Monoclinic As2Te2Se from first principles

As2Te2Se was modelled from Bi2Te2Se (P21/m) by replacing Bi by As.

The geometry is from r2SCAN (our DFT code, 500 eV cutoff) under symmetry constraints. Single-point runs followed with the hybrid HSE06 (our DFT code). Values from PBEsol (our DFT code) and the machine-learned potential PET-OMat-S follow a separate relaxation.

Computing times, on virtual CPUs of a shared AMD EPYC server
Method | k-points | One run
r2SCAN (our DFT code) | 6×8×3 | 1.9 min on 1 CPU
r2SCAN (VASP) | 6×8×3 | not given
PBEsol (our DFT code) | 6×8×3 | 71 s on 1 CPU
r2SCAN+D3(BJ) (VASP) | 6×8×3 | not given
MS1 (VASP) | 6×8×3 | not given
HSE06 (our DFT code) | 6×8×3 | 2.6 min on 8 CPUs
PET-OMat-S | n/a | under 1 s on 1 CPU
One run is the wall time to compute the 10-atom cell from scratch, at fixed geometry with those k-points, plus any analysis of its bands, orbitals and charges, which differs between methods.

An atom moved by 1.5 Å as the cell relaxed, so its bonds may not be those that it was built with. The cell's proportions changed by 32% as it relaxed. HSE06 tends to make a metal's bands too wide and its moments too large, so a GGA is often nearer to measurement. The density of states is a broadened average over interpolated bands, and can be 20% or more from the value at the Fermi level itself.

The crystal is monoclinic, P21/m (No. 11), with a = 5.843 Å, b = 3.870 Å, c = 12.733 Å, β = 91.2°. Its sites are Se 2e (0.311, 1/4, 0.0757); Te 2e (0.244, 1/4, 0.7531), 2e (0.239, 1/4, 0.4170); As 2e (0.307, 3/4, 0.1994), 2e (0.757, 1/4, 0.4110).

At 0 K, PBEsol finds no imaginary vibration at the zone centre. In r2SCAN it is unstable against its elements.

Formation energy (eV/atom): r2SCAN gives 0.039, PBEsol gives 0.019, PET-OMat-S gives −0.001
Volume per atom (Å³): r2SCAN gives 28.79, PBEsol gives 27.17, PET-OMat-S gives 31.19
Bulk modulus (GPa): PBEsol gives 23, PET-OMat-S gives 15
Density of states at E_F (states/eV per atom): r2SCAN gives 0.25, HSE06 gives 0.18, PBEsol gives 0.26
Highest phonon at Γ (cm⁻¹): PBEsol gives 220, PET-OMat-S gives 224

It has no band gap in r2SCAN. It has none in HSE06 either. With 7×10×4 k-points in place of 6×8×3, r2SCAN gives a density of states at E_F of 0.29 states/eV per atom.